Computed properties of Sc2TaNbN4O2 (Amm2)

This crystal was modelled from AlNbN2O (Cm; itself made from Si2N2O by substitution) by replacing Al by Sc, then replacing 50% of the Nb by Ta in an ordered pattern.

How was it computed?
Structure relaxed by r2SCAN in the program VASP. Also run on that structure: the hybrid HSEsol (VASP). Relaxed separately: PBE (VASP).

Computing times, on virtual CPUs of a shared server
Method | k-points | One run
r2SCAN (VASP) | 5×5×4 | not given
r2SCAN (GPAW) | 5×5×4 | 15 min on 8 CPUs
PBE (VASP) | 5×5×4 | not given
r2SCAN+rVV10 (VASP) | 5×5×4 | not given
HSEsol (VASP) | 3×3×2 | not given
One run is the wall time to compute the 10-atom cell from scratch, at fixed geometry with those k-points, plus any analysis of its bands, orbitals and charges, which differs between methods.

Where are the atoms?
The crystal is orthorhombic (Amm2). Its primitive cell in extended XYZ format, in Å:
10
Lattice="-5.2906 0 2.7499 5.2906 0 2.7499 0 5.6247 0" pbc="T T T"
N -2.643 3.181 2.752
N 2.648 0.178 2.747
N -2.643 0.178 2.752
N 2.648 3.181 2.747
O 0.002 1.679 4.125
O -0.009 4.492 1.375
Sc 1.868 1.679 4.125
Sc -1.868 1.679 4.125
Ta -1.929 4.492 1.375
Nb 1.925 4.492 1.375

What does the calculation predict?
Property | Method and value
Band gap (eV) | r2SCAN gives 1.66, HSEsol gives 2.25, PBE gives 1.29
Formation energy (eV/atom) | r2SCAN gives −2.095, PBE gives −1.868
Volume per atom (Å³) | r2SCAN gives 16.37, PBE gives 16.55
Bulk modulus (GPa) | PBE gives 147
Shear modulus (GPa) | PBE gives 36
Debye temperature from elasticity (K) | PBE gives 373

In r2SCAN the gap is indirect; the valence edge is mainly N p; the conduction edge is mainly Nb d and Ta d.

What is known of its stability?
At 0 K, PBE finds no imaginary vibration at the zone centre, though the machine-learned potential MACE-MPA-0+D3(BJ) finds it unstable, with imaginary vibration at the zone centre (down to 94i cm⁻¹).